Relaxed structures: Co3PdTe4

Biaxial strain was applied to Co3PdTe4 in the (100) plane. Positive strain is tensile. Indices refer to the conventional cell of the ordered crystal (P2/m). On the hexagonal axes of the simpler crystal in which Co and Pd aren't told apart, (100) is of the type {0001}. The atoms and the rest of the lattice relaxed, so that the only stress is the imposed one.

Co3PdTe4 (P2/m), relaxed in PBE (VASP) (doubtful):
{"group": "P2/m", "cell": {"a": 5.417, "b": 3.97, "c": 6.977, "beta": 91.38}, "sites": [["Co", "1d", 0.5, 0, 0], ["Co", "1f", 0, 0.5, 0.5], ["Co", "1h", 0.5, 0.5, 0.5], ["Pd", "1a", 0, 0, 0], ["Te", "2m", 0.2532, 0, 0.3443], ["Te", "2n", 0.2776, 0.5, 0.8213]]}

Co3PdTe4 (P2/m), -1.2% biaxial strain in the (100) plane, relaxed in PBE (VASP) (doubtful):
{"group": "P2/m", "cell": {"a": 5.479, "b": 3.922, "c": 6.894, "beta": 91.17}, "sites": [["Co", "1d", 0.5, 0, 0], ["Co", "1f", 0, 0.5, 0.5], ["Co", "1h", 0.5, 0.5, 0.5], ["Pd", "1a", 0, 0, 0], ["Te", "2m", 0.2541, 0, 0.3439], ["Te", "2n", 0.2773, 0.5, 0.8216]]}

Co3PdTe4 (P2/m), -2.4% biaxial strain in the (100) plane, relaxed in PBE (VASP) (doubtful):
{"group": "P2/m", "cell": {"a": 5.553, "b": 3.874, "c": 6.81, "beta": 90.99}, "sites": [["Co", "1d", 0.5, 0, 0], ["Co", "1f", 0, 0.5, 0.5], ["Co", "1h", 0.5, 0.5, 0.5], ["Pd", "1a", 0, 0, 0], ["Te", "2m", 0.2549, 0, 0.3436], ["Te", "2n", 0.277, 0.5, 0.8218]]}

Co3PdTe4 (P2/m), -3.6% biaxial strain in the (100) plane, relaxed in PBE (VASP) (doubtful):
{"group": "P2/m", "cell": {"a": 5.639, "b": 3.827, "c": 6.726, "beta": 90.84}, "sites": [["Co", "1d", 0.5, 0, 0], ["Co", "1f", 0, 0.5, 0.5], ["Co", "1h", 0.5, 0.5, 0.5], ["Pd", "1a", 0, 0, 0], ["Te", "2m", 0.2558, 0, 0.3433], ["Te", "2n", 0.2766, 0.5, 0.822]]}

Co3PdTe4 (P2/m), -3.6% biaxial strain in the (100) plane, other dimensions held, relaxed in PBE (VASP) (doubtful):
{"group": "P2/m", "cell": {"a": 5.417, "b": 3.827, "c": 6.726, "beta": 91.33}, "sites": [["Co", "1d", 0.5, 0, 0], ["Co", "1f", 0, 0.5, 0.5], ["Co", "1h", 0.5, 0.5, 0.5], ["Pd", "1a", 0, 0, 0], ["Te", "2m", 0.2545, 0, 0.3436], ["Te", "2n", 0.2765, 0.5, 0.8214]]}
